Relaxed structures from a DFT study of C on Mg's site in MgO (Fm-3m)

They can include metastable forms and reference structures, such as a clean host or a free molecule. Learned potentials proposed many of the starting structures, and made any amorphous part.

A periodic cell (CMg38O39, charge +2), relaxed in r2SCAN:
78
Lattice="-6.306 4.204 6.306 -6.306 -6.306 4.204 6.306 4.204 6.306" pbc="T T T"
O -0.085 0.085 1.675
O -2.092 -2.071 2.084
Mg -2.254 -0.033 2.235
Mg -4.096 -4.282 4.2
O -4.24 -2.15 4.19
Mg -2.093 -2.125 4.193
Mg -4.23 0.025 4.237
O -2.075 -0.004 4.191
O -4.189 2.095 4.187
Mg -2.122 2.115 4.231
O 0.011 2.07 4.2
Mg 2.141 2.101 4.216
Mg 0.009 -0.001 4.346
O -4.231 -4.218 6.29
O -6.295 -2.119 6.262
Mg -4.173 -2.11 6.283
O -2.104 -2.106 6.26
Mg -6.287 -0.029 6.294
O -4.181 -0.032 6.303
Mg -2.115 0.003 6.303
O 0.016 0.008 6.306
O -6.306 1.961 6.312
O -2.081 2.07 6.311
Mg -0.007 2.081 6.328
O 2.151 2.132 6.313
Mg -4.255 2.157 6.298
O -4.055 4.203 6.306
Mg -2.067 4.177 6.284
O -0.021 4.171 6.303
Mg 1.948 4.187 6.296
Mg -6.269 -4.071 6.441
Mg -2.026 -2.109 8.302
Mg 0.005 -0.085 8.321
Mg -6.302 1.999 8.329
Mg -4.097 4.202 8.329
O -8.385 -2.127 8.374
Mg -6.314 -2.094 8.417
O -4.158 -2.117 8.443
Mg -8.408 -0.041 8.401
O -6.297 -0.046 8.407
Mg -4.203 -0.019 8.375
O -2.089 -0.025 8.449
O 0.006 2.04 8.449
O -4.218 2.117 8.401
Mg -2.089 2.102 8.379
Mg 2.09 2.062 8.409
O -2.067 4.205 8.419
Mg -0.011 4.233 8.415
O 2.094 4.197 8.371
O -6.304 2.154 10.428
O -8.371 0.007 10.491
Mg -6.316 0.004 10.493
O -4.211 -0.039 10.495
Mg -2.253 0.144 10.476
Mg -4.232 2.143 10.473
O -2.068 2.103 10.496
Mg 0.01 2.263 10.488
O -4.237 4.221 10.45
Mg -2.091 4.223 10.497
O 0.009 4.235 10.491
O -2.096 6.335 10.533
O -1.668 -2.02 10.593
O -0.083 -0.432 10.589
Mg 0.012 6.369 10.567
C -0.54 -1.56 11.052
Mg -8.369 -0.002 12.601
O -6.299 -0.002 12.57
Mg -4.238 0.021 12.619
O -2.064 -0.044 12.561
Mg -6.285 2.078 12.571
O -4.188 2.095 12.555
Mg -2.125 2.113 12.614
Mg -4.188 4.183 12.62
O -2.118 4.175 12.6
Mg -2.027 6.209 12.613
O -6.306 2.1 14.567
O -4.22 4.19 14.737
Mg -4.257 2.088 14.765

A periodic cell (CMg38O39), relaxed in r2SCAN:
78
Lattice="-6.306 4.204 6.306 -6.306 -6.306 4.204 6.306 4.204 6.306" pbc="T T T"
O -0.007 0.174 1.785
O -2.094 -2.084 2.089
Mg -2.197 0.008 2.056
O -2.079 0.005 4.149
Mg -4.106 -4.251 4.212
O -4.232 -2.147 4.195
Mg -2.095 -2.094 4.173
Mg -4.216 0.015 4.211
O -4.207 2.108 4.208
Mg -2.128 2.108 4.214
O 0.001 2.087 4.203
Mg 2.13 2.107 4.213
Mg 0.001 0.015 4.273
C -6.314 -5.916 4.582
O -4.194 -4.206 6.304
O -6.305 -2.111 6.279
Mg -4.169 -2.108 6.302
O -2.106 -2.099 6.261
Mg -6.305 -0.044 6.296
O -4.176 -0.027 6.294
Mg -2.109 -0.011 6.304
O 0.002 0.006 6.283
O -6.305 1.905 6.31
O -2.081 2.073 6.309
Mg 0.002 2.078 6.322
O 2.086 2.073 6.309
Mg -4.265 2.154 6.303
Mg -2.041 4.186 6.294
O 0.002 4.175 6.309
Mg 2.045 4.186 6.295
Mg -6.306 -4.103 6.409
Mg -6.305 2.053 8.314
O -8.389 -2.112 8.388
Mg -6.304 -2.097 8.414
O -4.218 -2.113 8.388
Mg 0.001 -0.098 8.361
Mg -8.405 -0.017 8.386
O -6.304 -0.034 8.41
Mg -4.204 -0.017 8.386
O -2.087 -0.013 8.434
O 0.001 2.031 8.447
O -4.21 2.121 8.395
Mg -2.089 2.08 8.401
Mg 2.091 2.079 8.401
Mg -4.106 4.212 8.358
O -2.058 4.195 8.427
Mg 0.002 4.219 8.423
O 2.061 4.195 8.427
Mg -2.034 -2.107 8.461
O -6.305 2.16 10.429
O -10.321 -2.085 10.528
O -2.282 -2.082 10.53
O -8.364 0.019 10.495
Mg -6.304 0.006 10.488
O -4.244 0.018 10.494
Mg -2.197 -0.043 10.518
Mg -4.208 2.11 10.478
O -2.073 2.059 10.501
Mg 0.001 2.178 10.503
O -4.226 4.209 10.453
Mg -2.087 4.219 10.517
O 0.002 4.197 10.498
O -2.097 6.312 10.513
Mg 0.001 6.381 10.585
O -0.008 -0.304 10.679
Mg -8.37 0.018 12.619
O -6.304 -0.007 12.572
Mg -4.238 0.019 12.619
O -2.113 -0.001 12.611
Mg -6.305 2.089 12.553
O -4.199 2.107 12.566
Mg -2.136 2.096 12.609
Mg -4.195 4.193 12.61
O -2.128 4.177 12.601
Mg -2.039 6.358 12.61
O -6.304 2.101 14.512
O -4.217 4.191 14.74
Mg -4.27 2.096 14.77

A periodic cell (CMg38O39, charge -2, atomic moments summing to 1.3 μB), relaxed in r2SCAN:
78
Lattice="-6.306 4.204 6.306 -6.306 -6.306 4.204 6.306 4.204 6.306" pbc="T T T"
C -0.238 -0.21 1.426
Mg -2.25 -0.033 1.986
O -2.186 -2.184 2.078
O 0.412 0.375 2.465
Mg -2.107 -2.099 4.149
Mg -4.254 -4.263 4.188
O -4.193 -2.078 4.172
Mg -4.21 0.012 4.192
O -2.089 0.006 4.152
O -4.2 2.1 4.175
Mg -2.098 2.099 4.177
Mg 2.107 2.099 4.178
O -0.008 2.159 4.243
Mg 0.015 0.018 4.305
Mg -6.3 -4.092 6.216
O -6.306 1.857 6.216
O -4.121 -4.139 6.267
O -6.309 -2.084 6.281
Mg -4.167 -2.096 6.269
O -2.085 -2.084 6.258
Mg -6.307 -0.069 6.261
O -4.178 -0.02 6.282
Mg -2.109 -0.001 6.294
O -0.002 0.003 6.303
O -2.093 2.08 6.288
Mg -0.003 2.096 6.304
O 2.071 2.081 6.292
Mg -4.293 2.171 6.291
O -4.237 -2.101 8.345
Mg -6.338 1.974 8.29
Mg -4.058 4.21 8.327
O -8.401 -2.114 8.362
Mg -6.311 -2.107 8.377
Mg -2.055 -2.113 8.43
Mg -8.439 -0.034 8.384
O -6.308 -0.044 8.398
Mg -4.187 -0.016 8.384
O -2.099 -0.009 8.387
O -4.195 2.097 8.382
Mg -2.088 2.075 8.389
O -0.007 2.107 8.363
Mg 2.07 2.068 8.383
O -2.054 4.202 8.4
Mg -0.004 4.213 8.395
O 2.048 4.209 8.396
Mg -0.003 -0.083 8.455
O -2.357 -2.105 10.414
O -10.329 -2.099 10.489
Mg -8.363 -2.108 10.466
O -6.316 -2.091 10.493
Mg -4.281 -2.109 10.452
Mg -2.03 -0.099 10.494
O -8.38 0.01 10.481
Mg -6.309 0.016 10.482
O -4.237 0.023 10.481
O 0.012 0.164 10.483
O -6.306 2.127 10.455
Mg -4.194 2.113 10.468
O -2.11 2.103 10.479
Mg -0.001 2.13 10.454
Mg -2.086 4.215 10.52
O 0.002 4.176 10.458
O -2.096 6.305 10.478
Mg -0.004 6.352 10.537
O -4.135 4.204 10.553
Mg -8.382 0.03 12.582
O -6.304 -0.004 12.571
Mg -4.218 0.017 12.58
O -2.112 0.001 12.589
Mg -6.303 2.1 12.578
O -4.207 2.095 12.576
Mg -2.132 2.095 12.576
Mg -4.182 4.204 12.61
O -2.108 4.169 12.607
Mg -2.023 6.391 12.596
O -6.311 2.086 14.565
O -4.224 4.176 14.698
Mg -4.271 2.091 14.759

A periodic cell (CMg38O39, charge -4), relaxed in r2SCAN:
78
Lattice="-6.306 4.204 6.306 -6.306 -6.306 4.204 6.306 4.204 6.306" pbc="T T T"
O -2.068 -2.106 2.125
Mg -2.035 -0.007 2.092
O 0.002 -0.009 2.256
Mg -4.268 -4.314 4.217
O -4.237 -2.087 4.167
Mg -2.117 -2.138 4.182
O -2.075 -0.034 4.223
Mg 0.025 -0.015 4.217
O 0.012 2.149 4.182
Mg 2.097 2.072 4.226
Mg -4.145 -0.026 4.268
O -4.108 2.012 4.258
Mg -2.066 2.049 4.26
O -2.316 -2.281 6.078
O 0.172 0.191 6.113
Mg -6.304 -4.275 6.277
O -4.24 -4.259 6.32
O -6.298 -2.079 6.35
Mg -4.217 -2.147 6.299
Mg -4.224 2.126 6.34
O -2.049 2.073 6.342
Mg 0.027 2.095 6.324
O 2.133 2.126 6.334
Mg -2.043 4.18 6.332
O 0.017 4.173 6.318
Mg -6.282 -0.045 6.352
O -4.174 -0.048 6.353
O -6.273 1.887 6.388
O -3.981 4.164 6.373
Mg 2.068 4.207 6.357
O 4.002 4.205 6.424
Mg -1.956 -0.174 6.466
O -0.817 -1.33 7.57
O -8.372 -2.126 8.41
Mg -6.288 -2.125 8.413
O -4.206 -2.123 8.435
Mg -8.391 -0.01 8.423
Mg -4.208 0.004 8.445
O -4.231 2.129 8.438
Mg -2.106 2.119 8.438
O 0.013 2.116 8.423
Mg 2.121 2.11 8.42
Mg -6.287 2.16 8.378
Mg -4.257 4.191 8.368
O -2.054 4.195 8.446
O -6.293 -0.046 8.457
Mg 0.016 4.197 8.455
O 2.089 4.197 8.471
Mg -2.073 -2.186 8.642
Mg 0.064 -0.037 8.611
O -2.281 0.192 8.604
O -8.372 -0.05 10.477
Mg -6.304 -0.015 10.518
O -6.283 2.062 10.528
Mg -4.166 2.092 10.509
Mg 0.005 2.153 10.535
O -4.161 4.187 10.496
Mg -2.108 4.209 10.542
O 0.011 4.2 10.542
O -2.169 6.235 10.543
Mg -2.034 -0.065 10.55
O -4.249 -0.002 10.57
O 0.004 0.218 10.611
O -2.086 2.16 10.559
Mg 0.019 6.307 10.634
O -6.301 -0.088 12.565
Mg -8.421 -0.011 12.622
O -2.091 -0.011 12.648
Mg -6.17 1.968 12.603
O -4.117 2.085 12.561
Mg -2.087 2.082 12.629
Mg -4.186 4.213 12.636
O -2.091 4.185 12.65
Mg -1.998 6.375 12.647
Mg -4.186 -0.019 12.671
O -4.12 4.274 14.735
Mg -4.194 2.083 14.823
C -6.232 2.038 14.867

A periodic cell (CMg38O39, charge -3, atomic moments summing to 0.6 μB), relaxed in r2SCAN:
78
Lattice="-6.306 4.204 6.306 -6.306 -6.306 4.204 6.306 4.204 6.306" pbc="T T T"
C -0.189 -0.173 1.937
Mg -2.209 -0.013 1.97
O -2.185 -2.18 2.053
O 0.729 0.714 2.573
Mg 2.021 2.016 4.035
O -4.2 -2.061 4.143
Mg -2.103 -2.096 4.141
Mg -4.259 -4.269 4.224
Mg -4.211 0.007 4.179
O -2.147 0.011 4.212
Mg -0.026 -0.02 4.203
O -4.217 2.092 4.179
Mg -2.118 2.103 4.188
O -0.092 2.214 4.307
Mg -6.456 -4.115 6.149
O -3.979 -4.004 6.198
O -6.321 1.873 6.221
O -6.331 -2.091 6.269
Mg -4.162 -2.08 6.256
O -2.059 -2.054 6.258
Mg -6.316 -0.063 6.264
O -4.196 -0.024 6.278
Mg -2.099 0.002 6.285
O 0 0.006 6.277
Mg -4.295 2.141 6.276
O -2.108 2.081 6.303
Mg -0.01 2.087 6.293
O 2.062 2.075 6.275
O -4.242 -2.101 8.34
Mg -6.319 2.007 8.278
Mg -4.083 4.067 8.26
O -8.415 -2.095 8.365
Mg -6.317 -2.107 8.37
Mg -2.064 -2.133 8.417
Mg -0.003 -0.091 8.448
Mg -8.438 -0.021 8.381
O -6.304 -0.041 8.388
Mg -4.188 -0.029 8.377
O -2.093 -0.028 8.379
O -4.126 2.022 8.378
Mg -2.069 2.052 8.388
O -0.002 2.107 8.358
Mg 2.078 2.071 8.372
O -2.063 4.182 8.386
Mg -0.006 4.21 8.386
O 2.055 4.208 8.381
Mg -4.271 -2.138 10.43
O -2.334 -2.122 10.416
O -10.329 -2.12 10.468
Mg -8.364 -2.107 10.458
O -6.314 -2.08 10.5
Mg -2.058 -0.105 10.47
O -8.359 0.006 10.453
Mg -6.302 0.012 10.476
O -4.232 0.003 10.474
O -0.008 0.165 10.46
O -6.299 2.071 10.516
Mg -4.194 2.096 10.478
O -2.095 2.092 10.476
Mg 0.004 2.127 10.451
Mg -2.093 4.207 10.505
O -0.002 4.174 10.456
O -2.098 6.29 10.469
Mg -0.013 6.353 10.539
O -4.085 4.123 10.618
Mg -8.361 0.035 12.568
O -6.303 -0.017 12.579
Mg -4.232 0.016 12.579
O -2.191 0.067 12.58
Mg -6.303 2.11 12.575
O -4.219 2.09 12.6
Mg -2.158 2.115 12.58
Mg -4.198 4.203 12.607
O -2.102 4.169 12.611
Mg -2.059 6.363 12.571
O -6.31 2.083 14.556
O -4.23 4.179 14.704
Mg -4.273 2.091 14.758

A periodic cell (CMg38O39, charge -1, atomic moments summing to 0.7 μB), relaxed in r2SCAN:
78
Lattice="-6.306 4.204 6.306 -6.306 -6.306 4.204 6.306 4.204 6.306" pbc="T T T"
C -0.26 -0.223 1.426
O -2.113 -2.11 2.065
O 0.378 0.337 2.344
Mg -2.101 -2.091 4.148
O -2.073 0.011 4.123
Mg -4.246 -4.26 4.2
O -4.19 -2.088 4.17
Mg -4.22 0.007 4.194
O -4.201 2.099 4.172
Mg -2.109 2.101 4.179
O -0.002 2.131 4.21
Mg 2.123 2.109 4.189
Mg 0.023 0.025 4.314
O -6.294 1.862 6.232
O -4.15 -4.164 6.286
Mg -6.304 -4.035 6.262
O -6.311 -2.073 6.285
Mg -4.161 -2.092 6.272
O -2.085 -2.086 6.252
Mg -6.303 -0.07 6.252
O -4.17 -0.02 6.279
Mg -2.102 -0.002 6.292
O 0.001 0.003 6.3
O -2.086 2.079 6.285
Mg -0.002 2.092 6.312
O 2.074 2.083 6.293
Mg -4.265 2.152 6.279
O -4.061 4.2 6.32
O -4.236 -2.108 8.347
Mg -6.297 1.901 8.288
Mg 3.985 4.212 8.287
O -8.407 -2.115 8.369
Mg -6.313 -2.107 8.385
Mg -2.051 -2.108 8.436
O -6.307 -0.063 8.397
Mg -8.434 -0.031 8.382
Mg -4.177 -0.032 8.383
O -2.096 -0.006 8.386
O -4.205 2.104 8.377
Mg -2.08 2.071 8.388
O -0.005 2.092 8.381
Mg 2.071 2.073 8.384
Mg -4.002 4.205 8.362
O -2.039 4.204 8.401
Mg -0.006 4.211 8.399
O 2.027 4.209 8.395
Mg 0.001 -0.082 8.465
Mg -4.285 -2.105 10.447
O -2.353 -2.098 10.429
O -6.301 2.141 10.429
Mg -8.378 -2.111 10.467
O -6.322 -2.107 10.487
Mg -2.057 -0.077 10.486
O -8.382 0.013 10.475
Mg -6.309 0.003 10.485
O -4.241 0.025 10.479
O 0.002 0.123 10.529
Mg -4.194 2.108 10.47
O -2.11 2.103 10.482
Mg -0.002 2.122 10.46
O -4.165 4.209 10.513
Mg -2.081 4.213 10.52
O 0 4.179 10.466
O -2.091 6.306 10.478
Mg 0.002 6.356 10.54
Mg -8.379 0.035 12.584
O -6.309 0.005 12.565
Mg -4.235 0.03 12.581
O -2.106 -0.007 12.587
Mg -6.302 2.104 12.584
O -4.209 2.103 12.573
Mg -2.142 2.105 12.581
Mg -4.186 4.205 12.609
O -2.115 4.18 12.605
Mg -2.032 6.379 12.58
O -6.308 2.093 14.571
O -4.209 4.19 14.708
Mg -4.273 2.092 14.768

A periodic cell (CMg38O39, charge +1, atomic moments summing to 0.7 μB), relaxed in r2SCAN:
78
Lattice="-6.306 4.204 6.306 -6.306 -6.306 4.204 6.306 4.204 6.306" pbc="T T T"
O -0.099 0.096 1.744
O -2.097 -2.083 2.087
Mg -2.195 -0.001 2.182
Mg -4.144 -4.284 4.202
O -4.24 -2.149 4.192
Mg -2.101 -2.117 4.186
Mg -4.219 0.016 4.225
O -2.083 -0.002 4.188
O -4.2 2.095 4.198
Mg -2.123 2.12 4.223
O 0.01 2.08 4.197
Mg 2.132 2.103 4.205
Mg 0.001 0.009 4.3
O -4.222 -4.213 6.294
O -6.295 -2.119 6.273
Mg -4.176 -2.115 6.291
O -2.103 -2.105 6.264
Mg -6.291 -0.034 6.298
O -4.182 -0.032 6.301
Mg -2.112 0.001 6.305
O 0.014 0.012 6.298
O -6.305 1.945 6.308
O -2.08 2.074 6.308
Mg -0.001 2.084 6.324
O 2.147 2.13 6.309
Mg -4.259 2.158 6.3
O -4.046 4.202 6.303
Mg -2.064 4.186 6.291
O -0.009 4.176 6.305
Mg 1.993 4.197 6.304
Mg -6.305 -4.124 6.387
Mg -2.022 -2.105 8.349
Mg -6.305 2.047 8.325
Mg -4.143 4.207 8.325
O -8.386 -2.113 8.384
Mg -6.307 -2.103 8.409
O -4.157 -2.112 8.442
Mg 0.001 -0.086 8.363
Mg -8.408 -0.028 8.403
O -6.297 -0.039 8.411
Mg -4.199 -0.01 8.383
O -2.094 -0.016 8.435
O 0.006 2.044 8.443
O -4.216 2.117 8.401
Mg -2.095 2.099 8.386
Mg 2.098 2.071 8.409
O -2.071 4.204 8.422
Mg -0.004 4.222 8.416
O 2.102 4.196 8.382
O -6.303 2.152 10.437
O -8.377 0.012 10.496
Mg -6.31 0.006 10.491
O -4.203 -0.027 10.498
Mg -2.193 0.086 10.507
Mg -4.217 2.129 10.477
O -2.076 2.098 10.499
Mg 0.002 2.21 10.496
O -4.236 4.218 10.453
Mg -2.096 4.219 10.5
O 0.008 4.214 10.491
O -2.095 6.327 10.526
O -1.749 -2.008 10.606
O -0.099 -0.36 10.604
Mg 0.01 6.367 10.569
C -0.406 -1.702 10.912
Mg -8.379 -0.001 12.602
O -6.299 -0.008 12.572
Mg -4.228 0.022 12.623
O -2.104 -0.007 12.605
Mg -6.29 2.083 12.566
O -4.196 2.103 12.564
Mg -2.128 2.104 12.62
Mg -4.191 4.189 12.616
O -2.119 4.177 12.6
Mg -2.025 6.251 12.613
O -6.304 2.098 14.552
O -4.219 4.192 14.73
Mg -4.262 2.091 14.769

A periodic cell (CMg38O39), relaxed in r2SCAN:
78
Lattice="-6.306 4.204 6.306 -6.306 -6.306 4.204 6.306 4.204 6.306" pbc="T T T"
C -0.012 -0.019 0.473
O -0.003 -0.009 1.747
O -2.088 -2.087 2.093
Mg -2.253 -0.002 2.076
O -2.064 0.005 4.149
O 0.002 2.065 4.144
Mg -4.229 -4.235 4.2
O -4.192 -2.086 4.195
Mg -2.11 -2.102 4.184
Mg -4.221 0.012 4.213
O -4.201 2.102 4.204
Mg -2.108 2.104 4.194
Mg 2.111 2.104 4.193
Mg 0.001 0.008 4.323
O -4.219 -4.227 6.296
Mg -6.306 -4.068 6.268
O -6.305 -2.069 6.309
Mg -4.176 -2.094 6.296
O -2.107 -2.099 6.271
Mg -6.305 -0.033 6.296
O -4.182 -0.003 6.304
Mg -2.1 -0.008 6.322
O 0.002 0.009 6.307
O -6.306 1.975 6.346
Mg -4.221 2.129 6.303
O -2.082 2.081 6.298
Mg 0.002 2.089 6.326
O 2.087 2.083 6.297
O -4.059 4.2 6.335
O 0.002 4.184 6.286
O 4.07 4.199 6.342
O -8.399 -2.118 8.389
Mg -6.304 -2.107 8.397
O -4.207 -2.118 8.39
Mg -8.427 -0.026 8.405
O -6.304 -0.043 8.416
Mg -4.183 -0.026 8.404
O -2.099 -0.008 8.419
Mg -6.306 1.958 8.383
O -4.218 2.118 8.398
Mg -2.076 2.084 8.406
O 0 2.106 8.402
Mg 2.077 2.083 8.406
Mg -4.054 4.202 8.374
O -2.055 4.207 8.417
Mg 0.001 4.217 8.417
O 2.056 4.207 8.417
Mg -2.033 -2.108 8.454
Mg 0.001 -0.073 8.462
Mg -8.362 -2.109 10.49
Mg -4.246 -2.109 10.491
O -8.39 0.01 10.499
Mg -6.304 -0.013 10.502
O -4.218 0.009 10.498
Mg -2.076 -0.027 10.507
O 0 0.139 10.54
O -6.304 2.147 10.45
Mg -4.192 2.103 10.489
O -2.11 2.118 10.501
Mg 0.002 2.146 10.489
O -4.24 4.209 10.451
Mg -2.084 4.216 10.519
O 0.001 4.216 10.512
O -2.101 6.306 10.51
Mg 0.002 6.372 10.555
Mg -8.384 0.02 12.605
O -6.306 -0.003 12.573
Mg -4.228 0.02 12.604
O -2.087 -0.022 12.603
Mg -6.304 2.095 12.582
O -4.197 2.104 12.576
Mg -2.128 2.111 12.603
Mg -4.204 4.196 12.626
O -2.121 4.201 12.611
Mg -2.082 6.329 12.609
O -6.304 2.096 14.543
O -4.205 4.195 14.724
Mg -4.269 2.095 14.761

A periodic cell (CMg38O39, charge -1, atomic moments summing to 0.6 μB), relaxed in r2SCAN:
78
Lattice="-6.306 4.204 6.306 -6.306 -6.306 4.204 6.306 4.204 6.306" pbc="T T T"
Mg -2.084 -0.02 2.037
O -2.113 -2.117 2.092
O -0.02 -0.052 2.258
Mg -4.271 -4.282 4.21
O -4.217 -2.107 4.215
Mg -2.145 -2.111 4.219
Mg -4.214 -0.009 4.22
O -2.135 -0.018 4.226
O -4.232 2.087 4.227
Mg -2.105 2.078 4.201
O -0.021 2.086 4.219
Mg 2.063 2.08 4.2
Mg -0.022 -0.003 4.252
Mg -6.327 -4.291 6.243
O -4.226 -4.231 6.312
O -6.329 -2.121 6.313
Mg -4.223 -2.134 6.313
O -2.142 -2.127 6.315
Mg -6.327 -0.097 6.319
O -4.228 -0.001 6.32
Mg -2.117 -0.037 6.33
O -0.02 -0.029 6.324
O -6.306 1.966 6.315
O -2.082 2.06 6.321
Mg -0.023 2.055 6.328
O 2.037 2.06 6.321
Mg -4.124 2.154 6.316
C -6.338 3.32 6.313
Mg -2.041 4.204 6.313
O -0.021 4.189 6.305
Mg 1.997 4.206 6.31
Mg -4.261 4.186 8.348
O -8.395 -2.123 8.391
Mg -6.327 -2.141 8.391
O -4.258 -2.123 8.389
Mg -8.437 -0.02 8.417
O -6.329 0.008 8.404
Mg -4.22 -0.021 8.416
O -2.123 -0.02 8.42
O -4.236 2.089 8.401
Mg -2.106 2.085 8.434
O -0.02 2.095 8.413
Mg 2.066 2.086 8.434
O -2.09 4.191 8.446
Mg -0.021 4.176 8.428
O 2.05 4.191 8.444
Mg -2.085 -2.122 8.491
Mg -0.02 -0.088 8.488
Mg -6.326 2.105 8.538
Mg -0.019 6.303 10.397
O -10.271 -2.091 10.519
O -2.389 -2.085 10.518
Mg -2.078 -0.077 10.516
O -8.394 0.018 10.509
Mg -6.327 -0.004 10.516
O -4.261 0.021 10.508
O -0.023 0.104 10.518
Mg -4.204 2.095 10.525
O -2.131 2.099 10.522
Mg -0.021 2.09 10.516
O -4.213 4.189 10.532
Mg -2.132 4.197 10.528
O -0.02 4.213 10.543
O -2.112 6.292 10.537
O -6.328 2.083 10.553
Mg -8.446 -0.018 12.605
O -6.327 -0.041 12.585
Mg -4.208 -0.019 12.603
O -2.122 -0.027 12.619
Mg -6.33 2.082 12.596
O -4.211 2.077 12.621
Mg -2.128 2.071 12.619
Mg -4.23 4.168 12.639
O -2.118 4.208 12.628
Mg -2.225 6.361 12.621
O -6.325 2.043 14.586
O -4.224 4.184 14.73
Mg -4.261 2.08 14.795

A periodic cell (CMg38O39, charge -1, atomic moments summing to 0.7 μB), relaxed in r2SCAN:
78
Lattice="-6.306 4.204 6.306 -6.306 -6.306 4.204 6.306 4.204 6.306" pbc="T T T"
O -2.1 -2.103 2.095
Mg -2.016 0 2.05
O 0.01 -0.073 2.388
Mg -4.071 -4.217 4.188
O -4.21 -2.126 4.19
Mg -2.083 -2.082 4.189
Mg -4.197 0.014 4.204
O -2.128 0.007 4.229
O -4.2 2.113 4.207
Mg -2.115 2.102 4.222
O 0.005 2.118 4.247
Mg 2.124 2.103 4.222
Mg 0.005 -0.019 4.292
O -4.219 -4.209 6.286
O -6.301 -2.145 6.276
Mg -4.2 -2.119 6.302
O -2.123 -2.11 6.283
Mg -6.3 -0.01 6.305
O -4.202 -0.021 6.302
Mg -2.133 -0.006 6.304
O 0.005 0.014 6.284
O -6.298 1.98 6.31
O -2.098 2.093 6.313
Mg 0.004 2.108 6.311
O 2.104 2.094 6.312
Mg -4.267 2.166 6.306
Mg -2.06 4.196 6.306
O 0.004 4.202 6.306
Mg 2.067 4.197 6.305
Mg -6.303 -4.311 6.422
Mg 0.006 -0.049 8.274
O -8.388 -2.108 8.393
Mg -6.301 -2.107 8.398
O -4.215 -2.108 8.391
Mg -8.384 -0.003 8.382
O -6.301 -0.023 8.41
Mg -4.218 -0.004 8.382
O -2.099 0.005 8.409
Mg -6.298 2.147 8.362
O -4.194 2.098 8.405
Mg -2.104 2.109 8.398
O 0.004 2.109 8.392
Mg 2.113 2.112 8.396
Mg -4.273 4.203 8.364
O -2.089 4.207 8.423
Mg 0.005 4.221 8.414
O 2.098 4.209 8.421
Mg -2.034 -2.099 8.45
O 0.023 0.145 10.307
O -10.36 -2.069 10.509
O -2.247 -2.065 10.503
O -8.364 0.016 10.499
Mg -6.302 0.005 10.498
O -4.241 0.017 10.5
Mg -2.235 -0.014 10.499
O -6.301 2.069 10.535
Mg -4.213 2.124 10.496
O -2.085 2.076 10.498
Mg 0.005 2.193 10.493
O -4.166 4.211 10.535
Mg -2.1 4.22 10.511
O 0.004 4.209 10.501
O -2.096 6.318 10.512
C -0.015 -1.144 10.64
Mg 0.007 6.377 10.573
Mg -8.389 0 12.623
O -6.302 -0.028 12.599
Mg -4.216 -0.001 12.626
O -2.082 -0.005 12.595
Mg -6.302 2.063 12.56
O -4.175 2.095 12.588
Mg -2.097 2.086 12.61
Mg -4.163 4.199 12.609
O -2.091 4.186 12.607
Mg -2.033 6.368 12.613
O -6.301 2.102 14.506
O -4.195 4.207 14.711
Mg -4.261 2.107 14.757

A periodic cell (CMg38O39, charge -2, atomic moments summing to 1.2 μB), relaxed in r2SCAN:
78
Lattice="-6.306 4.204 6.306 -6.306 -6.306 4.204 6.306 4.204 6.306" pbc="T T T"
Mg -2.002 0.007 1.965
O -2.078 -2.114 2.073
O 0.032 -0.036 2.286
Mg -4.003 -4.262 4.178
Mg -2.066 -2.068 4.164
O -4.106 -2.025 4.171
Mg -4.158 0.021 4.176
O -2.082 0.016 4.198
Mg 0.018 -0.01 4.226
O -4.194 2.103 4.195
Mg -2.098 2.091 4.187
O 0.013 2.105 4.193
Mg 2.128 2.093 4.187
Mg -6.289 -4.282 6.3
O -4.154 -4.222 6.296
O -6.299 -2.107 6.273
Mg -4.175 -2.122 6.265
O -2.095 -2.118 6.268
Mg -6.29 -0.013 6.287
O -4.192 -0.011 6.277
Mg -2.11 -0.023 6.287
O 0.009 -0.015 6.28
O -6.295 1.966 6.292
O 2.062 2.037 6.287
O -2.07 2.07 6.287
Mg 0.005 2.059 6.292
Mg -4.25 2.165 6.288
Mg 2.016 4.144 6.282
O 3.913 4.09 6.279
Mg -2.041 4.162 6.285
O -0.003 4.177 6.278
Mg -6.289 2.16 8.327
Mg -4.25 4.2 8.325
O -8.371 -2.114 8.37
Mg -6.296 -2.123 8.358
O -4.231 -2.117 8.356
Mg 0.02 -0.081 8.369
Mg -8.369 -0.011 8.352
O -6.295 -0.025 8.389
Mg -4.217 -0.019 8.352
O -2.133 -0.01 8.36
O -4.188 2.092 8.385
Mg -2.092 2.078 8.387
O 0.006 2.1 8.374
Mg 2.125 2.096 8.393
O -2.068 4.188 8.406
Mg 0.006 4.21 8.395
O 2.072 4.202 8.401
Mg -2.004 -2.113 8.491
O -10.306 -2.102 10.49
C -0.312 -0.744 10.495
Mg -2.277 -0.118 10.486
O -8.334 0.004 10.478
Mg -6.299 0.002 10.473
O -4.26 -0.001 10.475
O 0.463 0.384 10.466
O -6.292 2.08 10.5
Mg -4.204 2.107 10.473
O -2.082 2.058 10.478
Mg 0.03 2.232 10.479
O -4.166 4.191 10.509
Mg -2.1 4.201 10.489
O 0.01 4.219 10.483
O -2.085 6.287 10.492
Mg 0.013 6.362 10.561
Mg -6.295 2.069 12.549
Mg -8.369 -0.002 12.617
O -6.295 -0.036 12.571
Mg -4.219 -0.012 12.612
O -2.136 -0.001 12.617
O -4.176 2.083 12.562
Mg -2.097 2.071 12.58
Mg -4.176 4.177 12.597
O -2.089 4.173 12.578
Mg -2.05 6.333 12.59
O -6.273 2.062 14.491
O -4.147 4.184 14.675
Mg -4.248 2.095 14.757
